Computed properties of CaCuBi (F-43m)

This crystal was modelled from CaCuBi (P63/mmc) by relaxing it anew from a structure of space group F-43m.

How was it computed?
Structure relaxed by PBEsol in our DFT code. Relaxed separately: the machine-learned potential PET-OMat-S and r2SCAN (VASP).

Computing times, on virtual CPUs of a shared AMD EPYC server
Method | k-points | One run
PBEsol (our DFT code) | 10×10×10 | 18 s on 1 CPU
r2SCAN (VASP) | 10×10×10 | not given
HSE06 (VASP) | 10×10×10 | not given
PET-OMat-S | n/a | under 1 s on 1 CPU
One run is the wall time to compute the 3-atom cell from scratch, at fixed geometry with those k-points, plus any analysis of its bands, orbitals and charges, which differs between methods. HSE06 (VASP) takes its exact exchange from every second k-point along each axis.

The density of states is a broadened average over interpolated bands, and can be 20% or more from the value at the Fermi level itself.

Where are the atoms?
The crystal is cubic (F-43m). Its primitive cell in JSON:
{"lattice_angstrom": [[0.0, 3.2886, 3.2886], [3.2886, 0.0, 3.2886], [3.2886, 3.2886, 0.0]], "species": ["Ca", "Cu", "Bi"], "fractional": [[0.0, 0.0, 0.0], [0.75, 0.75, 0.75], [0.5, 0.5, 0.5]]}

What does the calculation predict?
Property | PBEsol | PET-OMat-S | r2SCAN
Formation energy (eV/atom) | −0.494 | −0.462 | −0.562
Volume per atom (Å³) | 23.71 | 25.10 | 24.50
Bulk modulus (GPa) | 55 | 51 | n/a
Density of states at E_F (states/eV per atom) | 0.07 | n/a | 0.04
Shear modulus (GPa) | 34 | 27 | n/a
Debye temperature from elasticity (K) | 249 | 225 | n/a
Highest phonon at Γ (cm⁻¹) | 193 | 179 | n/a

It has no band gap in PBEsol.

What has been measured?
A sample of this composition has been made, with a cell that fits P63/mmc (Eisenmann et al., 1974).

What is known of its stability?
At 0 K, PBEsol finds no imaginary vibration at the zone centre. In PBEsol another structure, of space group P63mc, lies 7 meV/atom lower.